Crystal record: Ta2Ir3Pt3B2 (P4mm)

This crystal was modelled from Hf2Rh3Pt3B2 (P4mm; itself made from ScRh3B by substitution) by replacing Rh by Ir, then replacing Hf by Ta.

Method
PBE: plane-wave DFT, gave the structure
MACE-MPA-0: machine-learned potential, relaxed for itself

Computing times, on virtual CPUs of a shared Intel Xeon (Granite Rapids) server
Method | k-points | One run
PBE | 8×8×4 | 1.9 min on 1 CPU
r2SCAN | 8×8×4 | 73 s on 1 CPU
MACE-MPA-0 | n/a | under 1 s on 1 CPU
One run is the wall time to compute the 10-atom cell from scratch, at fixed geometry with those k-points, plus any analysis of its bands, orbitals and charges, which differs between methods.

A machine-learned potential finds that this structure, once disturbed, distorts and gains at least 162 meV per atom. The density of states is a broadened average over interpolated bands, and can be 20% or more from the value at the Fermi level itself.

Properties
Formation energy (eV/atom): PBE gives −0.263, MACE-MPA-0 gives −0.257
Volume per atom (Å³): PBE gives 15.03, MACE-MPA-0 gives 15.58
Density of states at E_F (states/eV per atom): PBE gives 0.36

It has no band gap in PBE, and the states at the Fermi level are mainly Ta d and Ir d.

Stability
At 0 K, MACE-MPA-0 finds it unstable, with imaginary vibration at the zone centre (down to 55i cm⁻¹).

Structure
{"space_group": "P4mm (No. 99)", "abc_angstrom": [3.89, 3.89, 9.935], "angles": [90, 90, 90], "sites": [["B", "1b", 0.5, 0.5, 0.1866], ["B", "1b", 0.5, 0.5, 0.6969], ["Ir", "1b", 0.5, 0.5, 0.4965], ["Ir", "2c", 0, 0.5, 0.7856], ["Ta", "1a", 0, 0, 0.978], ["Ta", "1a", 0, 0, 0.5046], ["Pt", "1b", 0.5, 0.5, 0.9824], ["Pt", "2c", 0, 0.5, 0.2919]]}